Computed properties of CaZnCl4 (P2/m)

This crystal was derived from CdZnCl4 (P2/m; itself made from CdCl2 by substitution) by replacing Cd by Ca.

PBE+D3(BJ): plane-wave DFT (VASP), gave the structure
G0W0@PBE: many-body GW (VASP), at the PBE+D3(BJ) geometry
SevenNet-0+D3(BJ): machine-learned potential, relaxed for itself
r2SCAN: meta-GGA DFT (GPAW), at the PBE+D3(BJ) geometry

Computing times, on virtual CPUs of a shared server
Method | k-points | One run
PBE+D3(BJ) (VASP) | 4×7×4 | not given
r2SCAN (GPAW) | 4×7×4 | 4.2 min on 2 CPUs
HSE06@PBE (GPAW) | 2×4×2 | 42 s on 2 CPUs
G0W0@PBE (VASP) | 2×3×2 | not given
SevenNet-0+D3(BJ) | n/a | under 1 s on 1 CPU
One run is the wall time to compute the 6-atom cell from scratch, at fixed geometry with those k-points, plus any analysis of its bands, orbitals and charges, which differs between methods.

The G0W0@PBE gap is rough, as its k-mesh is coarse.

{"space_group": "P2/m (No. 10)", "abc_angstrom": [6.168, 3.814, 6.611], "angles": [90, 110.23, 90], "sites": [["Cl", "2m", 0.2402, 0, 0.7226], ["Cl", "2n", 0.2419, 0.5, 0.2749], ["Zn", "1f", 0, 0.5, 0.5], ["Ca", "1a", 0, 0, 0]]}

Ca has 6 Cl at 2.70 to 2.73 Å; Zn has 6 Cl at 2.44 to 2.55 Å.

Property | Method and value
Band gap (eV) | PBE+D3(BJ) gives 3.76, G0W0@PBE gives 6.09, r2SCAN gives 4.38
Formation energy (eV/atom) | PBE+D3(BJ) gives −1.820, SevenNet-0+D3(BJ) gives −1.906
Volume per atom (Å³) | PBE+D3(BJ) gives 24.32, SevenNet-0+D3(BJ) gives 24.24
Mean static permittivity | PBE+D3(BJ) gives 10.7
Bulk modulus (GPa) | PBE+D3(BJ) gives 21, SevenNet-0+D3(BJ) gives 21
Harmonic-mean electron mass (m_e) | PBE+D3(BJ) gives 0.456

In PBE+D3(BJ) the gap is nearly direct; the valence edge is mainly Cl p. Local-orbital LDA in the program GPAW disagrees on the harmonic-mean electron mass, giving 0.581 m_e.

At 0 K, PBE+D3(BJ) finds no imaginary vibration at the zone centre.